Crystal record: MgLi2SnSSe3 (Cm)

This crystal was derived from MgAg2SiSSe3 (Cm) by replacing Si by Sn, then replacing Ag by Li.

How was it computed?
We optimised the atoms and lattice with plane-wave r2SCAN, keeping the symmetry. For comparison we relaxed it with the hybrid HSE06 and PBEsol.

Computing times, on virtual CPUs of a shared Intel Xeon server
Method | k-points | One run
r2SCAN | 5×5×5 | 2.6 min on 1 CPU
PBEsol | 5×5×5 | 98 s on 1 CPU
HSE06 | 3×3×3 | 1.8 min on 1 CPU
One run is the wall time to compute the 8-atom cell from scratch, at fixed geometry with those k-points, plus any analysis of its bands, orbitals and charges, which differs between methods. Semilocal runs correct the energies, forces and stresses of HSE06 for a coarse k-mesh, and a single run's time leaves them out.

The formation energy's elemental references include the S8 molecule. The HSE06 k-mesh is coarse, which can put its gap about 0.05 eV off.

Where are the atoms?
The crystal is monoclinic, Cm (No. 8), with a = 8.136 Å, b = 8.204 Å, c = 7.159 Å, β = 124.4°. Its sites are Mg 2a (0.515, 0, 0.520); Sn 2a (0.001, 0, 0.512); S 2a (0.883, 0, 0.756); Se 2a (0.380, 0, 0.774), 4b (0.377, 0.252, 0.257); Li 4b (0.499, 0.263, 0.001). Li has 1 S at 2.42 and 3 Se at 2.53 to 2.54 Å; Mg has 1 S at 2.47 and 3 Se at 2.59 to 2.60 Å; Sn has 1 S at 2.43 and 3 Se at 2.54 Å.

What does the calculation predict?
Property | Method and value
Band gap (eV) | r2SCAN gives 2.04, HSE06 gives 2.59, PBEsol gives 1.52
Formation energy (eV/atom) | r2SCAN gives −1.131, HSE06 gives −1.089, PBEsol gives −0.950
Volume per atom (Å³) | r2SCAN gives 24.64, HSE06 gives 24.65, PBEsol gives 24.22
Mean static permittivity | PBEsol gives 8.0
Bulk modulus (GPa) | PBEsol gives 36
Harmonic-mean electron mass (m_e) | r2SCAN gives 0.295, HSE06 gives 0.275, PBEsol gives 0.238

In r2SCAN the gap is direct; the valence edge is mainly Se p.

What is known of its stability?
At 0 K, r2SCAN finds no imaginary vibration at the zone centre.